Computed properties of PtNi3Se6 (R3)

This crystal was modelled from PtNi3O6 (R3) by replacing O by Se.

Method
We optimised the atoms and lattice with plane-wave r2SCAN in our DFT code, keeping the symmetry. For comparison we relaxed it with PBEsol (VASP) and rVV10 (our DFT code).

Computing times, on virtual CPUs of a shared AMD EPYC server
Method | k-points | One run
r2SCAN (our DFT code) | 7×7×7 | 3.7 min on 1 CPU
r2SCAN (GPAW) | 7×7×7 | not given
PBEsol (VASP) | 7×7×7 | not given
rVV10 (our DFT code) | 7×7×7 | 2.7 min on 2 CPUs
MS1 (VASP) | 7×7×7 | not given
r2SCAN+rVV10 (our DFT code) | 7×7×7 | 2 min on 1 CPU
M06-SX (VASP) | 4×4×4 | not given
PBEsol+DMFT (w2dynamics) | 8×8×8 | not given
One run is the wall time to compute the 10-atom cell from scratch, at fixed geometry with those k-points, plus any analysis of its bands, orbitals and charges, which differs between methods. DMFT's k-points and times are for primitive cells, which can have fewer atoms, and one run covers its bands and all the iterations of its loop.

The properties listed below are for a state with no moment on Ni. The density of states is a broadened average over interpolated bands, and can be 20% or more from the value at the Fermi level itself.

Structure
The crystal is trigonal, R3 (No. 146, hexagonal axes), with a = 6.200 Å, c = 16.329 Å. Its sites are Se 9b (0.0187, 0.6602, 0.2610), 9b (0.0129, 0.3050, 0.0982); Ni 3a (0, 0, 0.0001), 3a (0, 0, 0.1956), 3a (0, 0, 0.5007); Pt 3a (0, 0, 0.6954).

Properties
Method | Formation energy (eV/atom) | Volume per atom (Å³) | Density of states at E_F (states/eV per atom)
r2SCAN | −0.301 | 18.12 | 0.54
PBEsol | −0.301 | 17.60 | 0.54
rVV10 | −0.222 | 19.06 | 0.60

It has no band gap in r2SCAN, and the states at the Fermi level are mainly Se p and Ni d. Dynamical mean-field theory (PBEsol+DMFT in w2dynamics; U = 8.9 eV and J = 0.93 eV on Ni d; a static U of 3 eV on Se p) describes the paramagnet at 600 K. Such results depend on U and J, and some true Mott insulators stay metals. The paramagnet is a Fermi liquid. It has a mass enhancement of 1.2 and no large unscreened d moment.